Crystal record: Hf2CO (R3m)

This crystal was derived from Hf2CN (R3m; itself made from HfN by substitution) by replacing N by O.

How was it computed?
The geometry is from r2SCAN (500 eV cutoff) under symmetry constraints. Values from PBEsol follow a separate relaxation.

Computing times, on virtual CPUs of a shared Intel Xeon (Granite Rapids) server
Method | k-points | Work | Runs | Total CPU time
r2SCAN | 13×13×13 | 4 cells of 4 atoms, relaxed, with plasma energy | 29 | 2.4 h
PBEsol | 13×13×13 | 4 cells of 4 atoms, relaxed, some with phonons, plasma energy and resistivity | 81 | 33 h
r2SCAN+D3(BJ)-ATM | 13×13×13 | 4 cells of 4 atoms, fixed geometry | 12 | 12 min
This crystal was computed as one of a series. A total includes any relaxation, mostly from another method's geometry, and further runs for band edges, spin states, other properties or references, whose cells and meshes can differ.

The formation energy's elemental references include diamond-cubic C. The plasma energy is the unscreened one, from the bands' slopes on the Fermi surface, which was sampled on a fine grid of its own, and not on the k-mesh. It is not the plasmon's energy, which is shifted by transitions between bands. Among metals that have been measured, Drude fits to optical data mostly come within 10% of such values for simple and noble metals. They are up to about 40% lower for transition metals and their compounds, and lower still for strongly correlated ones. The mean over directions is a root mean square. Spin-orbit coupling can matter with Hf: in tests on metals with 5d elements, it lowered the plasma energy by 5% typically and 17% at most. The product ρλ of resistivity and mean free path follows from the Fermi surface alone, which was sampled on a fine grid of its own, and not on the k-mesh. It assumes one mean free path λ for all electrons, and gives neither ρ nor λ by itself. The smaller it is, the less resistivity a thin film's or wire's surfaces add. As a guide to real films it is rough: among metals that have been measured, fits to resistivity against thickness match it for some, and are larger for most, at times tenfold. The mean over directions is a harmonic one. Spin-orbit coupling can matter with Hf: in tests on W and Pt, it raised ρλ by 10 to 25%.

Where are the atoms?
data_Hf2CO
_symmetry_space_group_name_H-M 'R3m'
_symmetry_Int_Tables_number 160
_cell_length_a 3.518
_cell_length_b 3.518
_cell_length_c 17.101
_cell_angle_alpha 90
_cell_angle_beta 90
_cell_angle_gamma 120
loop_
_atom_site_label
_atom_site_fract_x
_atom_site_fract_y
_atom_site_fract_z
C1 0 0 0.8728
O1 0 0 0.3794
Hf1 0 0 0.9941
Hf2 0 0 0.5036

What does the calculation predict?
Property | r2SCAN | PBEsol
Formation energy (eV/atom) | −1.548 | −1.377
Volume per atom (Å³) | 15.28 | 14.97
Drude plasma energy (mean over directions), in eV | 3.04 | 3.79
Resistivity times mean free path, ρλ (mean over directions), in 10⁻¹⁶ Ω m² | 24.4 | 16.8

It has no band gap in r2SCAN, and the states at the Fermi level are mainly Hf d.

What is known of its stability?
At 0 K, PBEsol finds an imaginary vibration in a supercell of 108 atoms, which may only come from too few k-points.